Orthorhombic YVFe11 from first principles

The starting structure is Materials Project mp-1215844.

VASP relaxed the atoms and the lattice in PBE, with PBE PAW potentials (V_pv, Fe_pv, Y_sv), a 520 eV cutoff, Gaussian smearing of 0.1 eV and 6×6×6 k-points along the computed cell's own vectors. The spins are collinear and spin–orbit coupling is left out, so no moment has an orbital part. An atom's moment is the part within a sphere round it, so the atoms' moments needn't add up to the cell's. In a test, such moments on V to Ni lay typically 0.2 to 0.4 μB from measured ordered moments. In a test, a search of spin orders like the one below ended with antiparallel spins for three in four known antiferromagnets, and with parallel ones for seven in eight ferromagnets.

Computing times, on virtual CPUs of a shared server
Method | k-points | Work | Runs | Total CPU time
PBE (VASP) | 6×6×6 | 1 cell of 13 atoms, relaxed | 6 | 50 h
A total includes any relaxation, mostly from another method's geometry, and further runs for band edges, spin states, other properties or references, whose cells and meshes can differ.

The PBE formation energy is against the pure elements, each relaxed by the same method, and has no fitted corrections. In a test on known compounds, such values lay typically 0.05 eV per atom from measured enthalpies, and over 0.18 in one case of ten. It doesn't show whether the crystal is stable against other compounds.

The crystal is orthorhombic, Imm2 (No. 44), with a = 4.678 Å, b = 8.400 Å, c = 8.469 Å. These and the sites are of the conventional cell, and the computed one has 13 atoms.

Element | Site | Position | Spin moment in PBE (μB)
V | 2a | 0, 0, 0.3708 | −1.38
Fe | 8e | 0.2500, 0.2490, 0.2489 | 1.78
Fe | 2b | 0, 1/2, 0.2687 | 2.24
Fe | 2b | 1/2, 0, 0.2312 | 2.02
Fe | 4d | 0, 0.2772, 0.5001 | 2.20
Fe | 2a | 0, 0, 0.6372 | 2.11
Fe | 4d | 0, 0.3583, 0.0005 | 2.41
Y | 2a | 0, 0, 0.9953 | −0.37

Property | Method and value
Net spin moment of the 13-atom cell | PBE gives 20.30 μB
Formation energy | PBE gives −0.063 eV/atom
Volume | PBE gives 12.80 Å³ per atom

In PBE the state given has antiparallel spins that don't cancel, and no gap or one of under 0.1 eV. Its spins started with sizes of 2.5 μB on V and 3 μB on Fe. The crystal was first relaxed from a start with parallel spins, and two other patterns of signs were then tried at that geometry. The first state is the one given. The nearest other had antiparallel spins that cancel, and lay 122 meV per atom of Fe or V above it. An order that wasn't tried may lie lower. The relaxation kept the symmetry of the atoms and their starting spins. Any distortions of under 0.02 Å were then averaged out.